NiSn8 (P-62m)

This crystal was derived from CoSn8 (P-62m) by replacing Co by Ni.

Method
Structure relaxed by r2SCAN in our DFT code. Relaxed separately: the hybrid HSE06 (our DFT code) and PBEsol (our DFT code).

Computing times, on virtual CPUs of a shared AMD EPYC server
Method | k-points | One run
r2SCAN (our DFT code) | 5×5×8 | 71 s on 1 CPU
PBEsol (our DFT code) | 5×5×8 | 42 s on 1 CPU
r2SCAN+rVV10 (our DFT code) | 5×5×8 | 52 s on 1 CPU
HSE06 (our DFT code) | 5×5×8 | 89 s on 8 CPUs
PBEsol+DMFT (w2dynamics) | 8×6×6 | not given
One run is the wall time to compute the 9-atom cell from scratch, at fixed geometry with those k-points, plus any analysis of its bands, orbitals and charges, which differs between methods. DMFT's k-points and times are for primitive cells, which can have fewer atoms, and one run covers its bands and all the iterations of its loop.

The properties listed below are for a state with no moment on Ni. HSE06 tends to make a metal's bands too wide and its moments too large, so a GGA is often nearer to measurement. The density of states is a broadened average over interpolated bands, and can be 20% or more from the value at the Fermi level itself.

Structure
The crystal is hexagonal (P-62m). Its primitive cell in extended XYZ format, in Å:
9
Lattice="8.154 0 0 -4.077 7.0616 0 0 0 3.9944" pbc="T T T"
Ni 0 0 0
Sn 0 4.708 1.997
Sn 4.077 2.354 1.997
Sn 2.85 0 0
Sn 2.652 4.594 0
Sn -1.425 2.468 0
Sn 6.289 0 1.997
Sn 0.933 1.615 1.997
Sn -3.144 5.446 1.997

Properties
Property | Method and value
Formation energy (eV/atom) | r2SCAN gives 0.121, HSE06 gives 0.069, PBEsol gives −0.065
Volume per atom (Å³) | r2SCAN gives 25.56, HSE06 gives 25.31, PBEsol gives 24.68
Bulk modulus (GPa) | PBEsol gives 54
Density of states at E_F (states/eV per atom) | r2SCAN gives 0.43, HSE06 gives 0.37, PBEsol gives 0.43
Shear modulus (GPa) | PBEsol gives 12

It has no band gap in r2SCAN, and the states at the Fermi level are mainly Sn p. It has none in HSE06 either. Local-orbital vdW-DF2 in the program SIESTA disagrees on the volume per atom, giving 31.22 Å³. The tight-binding model GFN1-xTB has no result, as it failed a test of convergence. Dynamical mean-field theory (PBEsol+DMFT in w2dynamics; U = 8.5 eV and J = 0.93 eV on Ni d) describes the paramagnet at 600 K. Such results depend on U and J. The paramagnet is a Fermi liquid. It has a mass enhancement of 1.0 and no large unscreened d moment.

Stability
At 0 K, PBEsol finds no imaginary vibration at the zone centre. In r2SCAN it is unstable against its elements.